Relaxed structures: In3ScAl2N6

A uniaxial stress strained In3ScAl2N6 along [11-20]. Positive strain is tensile. Indices refer to the conventional cell of the ordered crystal (P31m). On the hexagonal axes of the simpler crystal in which Sc and Al aren't told apart, [11-20] is of the type <10-10>. The atoms and the rest of the lattice relaxed, so that the only stress is the imposed one.

In3ScAl2N6 (P31m), relaxed in PBE (our DFT code):
{"group": "P31m", "cell": {"a": 5.913, "c": 5.492}, "sites": [["Al", "2b", "1/3", "2/3", 0.5014], ["In", "3c", 0, 0.6582, 0.0029], ["N", "1a", 0, 0, 0.8718], ["N", "2b", "1/3", "2/3", 0.8457], ["N", "3c", 0, 0.6394, 0.403], ["Sc", "1a", 0, 0, 0.4965]]}

In3ScAl2N6 (P31m), relaxed in AM05 (SIESTA):
{"group": "P31m", "cell": {"a": 5.887, "c": 5.452}, "sites": [["Al", "2b", "1/3", "2/3", 0.5004], ["In", "3c", 0, 0.6579, 0.0028], ["N", "1a", 0, 0, 0.8711], ["N", "2b", "1/3", "2/3", 0.8468], ["N", "3c", 0, 0.6408, 0.4036], ["Sc", "1a", 0, 0, 0.4953]]}

In3ScAl2N6 (P31m), -0.8% uniaxial strain along [11-20], relaxed in PBE (our DFT code):
{"group": "Cm", "cell": {"a": 5.866, "b": 10.274, "c": 5.501, "beta": 90.01}, "sites": [["Al", "4b", 0.0002, 0.3333, 0.5015], ["In", "2a", 0.1575, 0.5, 0.0034], ["In", "4b", 0.1702, 0.171, 0.0034], ["N", "2a", 0.0012, 0, 0.8715], ["N", "2a", 0.1389, 0.5, 0.4029], ["N", "4b", 0.0011, 0.3334, 0.8452], ["N", "4b", 0.1794, 0.1804, 0.4026], ["Sc", "2a", 0.0007, 0, 0.4969]]}

In3ScAl2N6 (P31m), -0.8% uniaxial strain along [11-20], relaxed in AM05 (SIESTA):
{"group": "Cm", "cell": {"a": 5.84, "b": 10.229, "c": 5.461, "beta": 90.0}, "sites": [["Al", "4b", 0.4998, 0.1667, 0.5006], ["In", "2a", 0.3427, 0, 0.0034], ["In", "4b", 0.3297, 0.3289, 0.0034], ["N", "2a", 0.3598, 0, 0.4034], ["N", "2a", 0.4987, 0.5, 0.8708], ["N", "4b", 0.3214, 0.3203, 0.4031], ["N", "4b", 0.4988, 0.1665, 0.8463], ["Sc", "2a", 0.4993, 0.5, 0.4958]]}

In3ScAl2N6 (P31m), -1.6% uniaxial strain along [11-20], relaxed in PBE (our DFT code):
{"group": "Cm", "cell": {"a": 5.819, "b": 10.309, "c": 5.51, "beta": 90.01}, "sites": [["Al", "4b", 0.0003, 0.3332, 0.5017], ["In", "2a", 0.1569, 0.5, 0.0039], ["In", "4b", 0.1694, 0.171, 0.0038], ["N", "2a", 0.0025, 0, 0.8712], ["N", "2a", 0.1383, 0.5, 0.4028], ["N", "4b", 0.0023, 0.3335, 0.8447], ["N", "4b", 0.1784, 0.1805, 0.4021], ["Sc", "2a", 0.0015, 0, 0.4973]]}

In3ScAl2N6 (P31m), -1.6% uniaxial strain along [11-20], relaxed in AM05 (SIESTA):
{"group": "Cm", "cell": {"a": 5.793, "b": 10.264, "c": 5.47, "beta": 90.01}, "sites": [["Al", "4b", 0.4997, 0.1668, 0.5007], ["In", "2a", 0.3433, 0, 0.0039], ["In", "4b", 0.3305, 0.3289, 0.0038], ["N", "2a", 0.3606, 0, 0.4033], ["N", "2a", 0.4973, 0.5, 0.8705], ["N", "4b", 0.3225, 0.3202, 0.4026], ["N", "4b", 0.4975, 0.1664, 0.8458], ["Sc", "2a", 0.4985, 0.5, 0.4963]]}

In3ScAl2N6 (P31m), -2.4% uniaxial strain along [11-20], relaxed in PBE (our DFT code):
{"group": "Cm", "cell": {"a": 5.771, "b": 10.345, "c": 5.518, "beta": 90.0}, "sites": [["Al", "4b", 0.0005, 0.3331, 0.5019], ["In", "2a", 0.1562, 0.5, 0.0043], ["In", "4b", 0.1685, 0.1711, 0.0043], ["N", "2a", 0.0039, 0, 0.871], ["N", "2a", 0.1376, 0.5, 0.4028], ["N", "4b", 0.0036, 0.3336, 0.8443], ["N", "4b", 0.1774, 0.1806, 0.4017], ["Sc", "2a", 0.0024, 0, 0.4977]]}

In3ScAl2N6 (P31m), -2.4% uniaxial strain along [11-20], relaxed in r2SCAN (our DFT code):
{"group": "Cm", "cell": {"a": 5.729, "b": 10.27, "c": 5.47, "beta": 90.0}, "sites": [["Al", "4b", 0.0006, 0.3331, 0.4978], ["In", "2a", 0.1556, 0.5, 0.996], ["In", "4b", 0.1685, 0.1713, 0.996], ["N", "2a", 0.0039, 0, 0.1269], ["N", "2a", 0.1363, 0.5, 0.5979], ["N", "4b", 0.0036, 0.3337, 0.1555], ["N", "4b", 0.1781, 0.1813, 0.5989], ["Sc", "2a", 0.0026, 0, 0.5027]]}

In3ScAl2N6 (P31m), -2.4% uniaxial strain along [11-20], relaxed in AM05 (SIESTA):
{"group": "Cm", "cell": {"a": 5.746, "b": 10.301, "c": 5.478, "beta": 90.02}, "sites": [["Al", "4b", 0.4993, 0.1668, 0.5009], ["In", "2a", 0.3441, 0, 0.0044], ["In", "4b", 0.3314, 0.3288, 0.0043], ["N", "2a", 0.3613, 0, 0.4033], ["N", "2a", 0.496, 0.5, 0.8702], ["N", "4b", 0.3235, 0.3202, 0.4021], ["N", "4b", 0.4962, 0.1663, 0.8454], ["Sc", "2a", 0.4976, 0.5, 0.4967]]}

In3ScAl2N6 (P31m), -2.4% uniaxial strain along [11-20], other dimensions held, relaxed in PBE (our DFT code):
{"group": "Cm", "cell": {"a": 5.771, "b": 10.242, "c": 5.492, "beta": 90.0}, "sites": [["Al", "4b", 0.4996, 0.1668, 0.4983], ["In", "2a", 0.3433, 0, 0.9953], ["In", "4b", 0.3308, 0.329, 0.9953], ["N", "2a", 0.3621, 0, 0.5974], ["N", "2a", 0.4973, 0.5, 0.1292], ["N", "4b", 0.3217, 0.3194, 0.5981], ["N", "4b", 0.4974, 0.1664, 0.1559], ["Sc", "2a", 0.4983, 0.5, 0.5028]]}

In3ScAl2N6 (P31m), -2.4% uniaxial strain along [11-20], other dimensions held, relaxed in AM05 (SIESTA):
{"group": "Cm", "cell": {"a": 5.746, "b": 10.196, "c": 5.452, "beta": 90.0}, "sites": [["Al", "4b", 0.4994, 0.1668, 0.4993], ["In", "2a", 0.3434, 0, 0.995], ["In", "4b", 0.3308, 0.3289, 0.9952], ["N", "2a", 0.3608, 0, 0.5968], ["N", "2a", 0.4973, 0.5, 0.1299], ["N", "4b", 0.3225, 0.3201, 0.5977], ["N", "4b", 0.4974, 0.1664, 0.155], ["Sc", "2a", 0.4982, 0.5, 0.5038]]}
